Relaxed structures: CaCu3Mn4O12

One point defect at a time was put into CaCu3Mn4O12: O vacancy; Cu vacancy; Ca-on-Cu antisite. The perfect cell has 40 atoms. Its lattice was held, and the atoms relaxed.

CaCu3Mn4O12 (Im-3), spin-polarized, relaxed in r2SCAN:
{"group": "Im-3", "cell": {"a": 7.214}, "sites": [["Ca", "2a", 0, 0, 0], ["Cu", "6b", 0, 0, 0.5], ["Mn", "8c", 0.25, 0.25, 0.25], ["O", "24g", 0, 0.1814, 0.3022]]}

CaCu3Mn4O12 (Im-3), spin-polarized, relaxed in PBEsol (doubtful):
{"group": "Im-3", "cell": {"a": 7.139}, "sites": [["Ca", "2a", 0, 0, 0], ["Cu", "6b", 0, 0, 0.5], ["Mn", "8c", 0.25, 0.25, 0.25], ["O", "24g", 0, 0.1798, 0.3027]]}

CaCu3Mn4O12 (Im-3), spin-polarized, relaxed in r2SCAN+rVV10:
{"group": "Im-3", "cell": {"a": 7.195}, "sites": [["Ca", "2a", 0, 0, 0], ["Cu", "6b", 0, 0, 0.5], ["Mn", "8c", 0.25, 0.25, 0.25], ["O", "24g", 0, 0.1816, 0.3021]]}

A neutral O vacancy in CaCu3Mn4O12 (Im-3), 40-atom cell, spin-polarized, relaxed in r2SCAN:
39
Lattice="7.2144 0 0 0 0 -7.2144 0 7.2144 0" pbc="T T T"
O 7.192 2.135 -5.948
O 7.205 5.021 -5.904
O 2.293 3.595 -5.782
O 4.915 3.602 -5.835
Mn 1.797 1.791 -5.412
Mn 5.421 1.824 -5.356
Mn 1.801 5.398 -5.417
Mn 5.399 5.435 -5.417
O 5.907 0.01 -5.051
O 1.308 7.204 -5.037
O 3.612 1.406 -4.943
O 3.603 5.778 -4.916
O 1.415 2.293 -3.607
O 5.802 2.362 -3.607
Cu 0.013 3.639 -3.607
Ca 3.588 3.624 -3.607
O 1.431 4.916 -3.607
O 5.781 4.934 -3.607
Cu 0 7.205 -3.607
Cu 3.599 7.206 -3.607
O 3.612 1.406 -2.271
O 3.603 5.778 -2.298
O 5.907 0.01 -2.163
O 1.308 7.204 -2.177
Mn 5.421 1.824 -1.858
Mn 1.797 1.791 -1.803
Mn 1.801 5.398 -1.797
Mn 5.399 5.435 -1.798
O 2.293 3.595 -1.432
O 4.915 3.602 -1.379
O 7.192 2.135 -1.266
O 7.205 5.021 -1.311
Cu 3.601 0.021 0
O 2.228 1.317 0
Cu 3.588 3.609 0
Cu 7.198 3.596 0
O 2.168 5.873 0
O 5.071 6.06 0
Ca 0.083 7.154 0

A neutral O vacancy in CaCu3Mn4O12 (Im-3), 40-atom cell, spin-polarized, relaxed in PBEsol (doubtful):
39
Lattice="7.1391 0 0 0 0 -7.1391 0 7.1391 0" pbc="T T T"
O 7.108 2.107 -5.892
O 4.865 3.555 -5.765
O 7.132 4.961 -5.848
O 2.275 3.561 -5.719
Mn 1.753 1.783 -5.359
Mn 1.78 5.343 -5.371
Mn 5.343 5.366 -5.359
Mn 5.341 1.791 -5.291
O 5.858 0.008 -4.993
O 1.285 7.135 -4.985
O 3.571 1.386 -4.875
O 3.569 5.712 -4.858
O 1.4 2.289 -3.57
O 5.766 2.321 -3.57
Cu 0.012 3.604 -3.57
Ca 3.536 3.594 -3.57
O 1.417 4.873 -3.57
O 5.718 4.867 -3.57
Cu 0.004 7.119 -3.57
Cu 3.547 7.123 -3.57
O 3.571 1.386 -2.264
O 3.569 5.712 -2.281
O 1.285 7.135 -2.154
O 5.858 0.008 -2.146
Mn 1.753 1.783 -1.78
Mn 5.341 1.791 -1.849
Mn 1.78 5.343 -1.768
Mn 5.343 5.366 -1.781
O 2.275 3.561 -1.421
O 4.865 3.555 -1.374
O 7.132 4.961 -1.291
O 7.108 2.107 -1.247
Cu 3.64 0.087 0
O 2.215 1.321 0
Cu 3.554 3.547 0
Cu 7.109 3.555 0
O 2.156 5.837 0
O 5.036 5.998 0
Ca 0.073 7.082 0

A neutral Cu vacancy in CaCu3Mn4O12 (Im-3), 40-atom cell, spin-polarized, relaxed in r2SCAN (doubtful):
{"group": "Pmmm", "cell": {"a": 7.214, "b": 7.214, "c": 7.214}, "sites": [["Ca", "1a", 0, 0, 0], ["Ca", "1h", 0.5, 0.5, 0.5], ["Cu", "1b", 0.5, 0, 0], ["Cu", "1c", 0, 0, 0.5], ["Cu", "1d", 0.5, 0, 0.5], ["Cu", "1f", 0.5, 0.5, 0], ["Cu", "1g", 0, 0.5, 0.5], ["Mn", "8A", 0.2491, 0.2517, 0.2414], ["O", "4u", 0, 0.1805, 0.3028], ["O", "4v", 0.5, 0.3216, 0.1941], ["O", "4w", 0.309, 0, 0.1807], ["O", "4x", 0.2013, 0.5, 0.3211], ["O", "4y", 0.1833, 0.2923, 0], ["O", "4z", 0.3224, 0.1909, 0.5]]}

A neutral Cu vacancy in CaCu3Mn4O12 (Im-3), 40-atom cell, spin-polarized, relaxed in PBEsol:
{"group": "Pmmm", "cell": {"a": 7.139, "b": 7.139, "c": 7.139}, "sites": [["Ca", "1a", 0, 0, 0], ["Ca", "1h", 0.5, 0.5, 0.5], ["Cu", "1b", 0.5, 0, 0], ["Cu", "1c", 0, 0, 0.5], ["Cu", "1d", 0.5, 0, 0.5], ["Cu", "1f", 0.5, 0.5, 0], ["Cu", "1g", 0, 0.5, 0.5], ["Mn", "8A", 0.2485, 0.2513, 0.243], ["O", "4u", 0, 0.1789, 0.3025], ["O", "4v", 0.5, 0.3226, 0.1954], ["O", "4w", 0.3075, 0, 0.1806], ["O", "4x", 0.1988, 0.5, 0.3216], ["O", "4y", 0.1824, 0.2953, 0], ["O", "4z", 0.32, 0.195, 0.5]]}

A neutral Ca-on-Cu antisite in CaCu3Mn4O12 (Im-3), 40-atom cell, spin-polarized, relaxed in PBEsol (doubtful):
{"group": "Pmmm", "cell": {"a": 7.139, "b": 7.139, "c": 7.139}, "sites": [["Ca", "1a", 0, 0, 0], ["Ca", "1e", 0, 0.5, 0], ["Ca", "1h", 0.5, 0.5, 0.5], ["Cu", "1b", 0.5, 0, 0], ["Cu", "1c", 0, 0, 0.5], ["Cu", "1d", 0.5, 0, 0.5], ["Cu", "1f", 0.5, 0.5, 0], ["Cu", "1g", 0, 0.5, 0.5], ["Mn", "8A", 0.2539, 0.2456, 0.2508], ["O", "4u", 0, 0.1783, 0.302], ["O", "4v", 0.5, 0.3237, 0.202], ["O", "4w", 0.314, 0, 0.1896], ["O", "4x", 0.1899, 0.5, 0.3085], ["O", "4y", 0.1962, 0.2734, 0], ["O", "4z", 0.3204, 0.2008, 0.5]]}

A neutral Ca-on-Cu antisite in CaCu3Mn4O12 (Im-3), 40-atom cell, spin-polarized, relaxed in r2SCAN+rVV10 (doubtful):
{"group": "Pmmm", "cell": {"a": 7.195, "b": 7.195, "c": 7.195}, "sites": [["Ca", "1a", 0, 0, 0], ["Ca", "1e", 0, 0.5, 0], ["Ca", "1h", 0.5, 0.5, 0.5], ["Cu", "1b", 0.5, 0, 0], ["Cu", "1c", 0, 0, 0.5], ["Cu", "1d", 0.5, 0, 0.5], ["Cu", "1f", 0.5, 0.5, 0], ["Cu", "1g", 0, 0.5, 0.5], ["Mn", "8A", 0.2529, 0.2459, 0.251], ["O", "4u", 0, 0.1806, 0.3011], ["O", "4v", 0.5, 0.3219, 0.2017], ["O", "4w", 0.3122, 0, 0.1911], ["O", "4x", 0.1914, 0.5, 0.3078], ["O", "4y", 0.1978, 0.2742, 0], ["O", "4z", 0.319, 0.2008, 0.5]]}
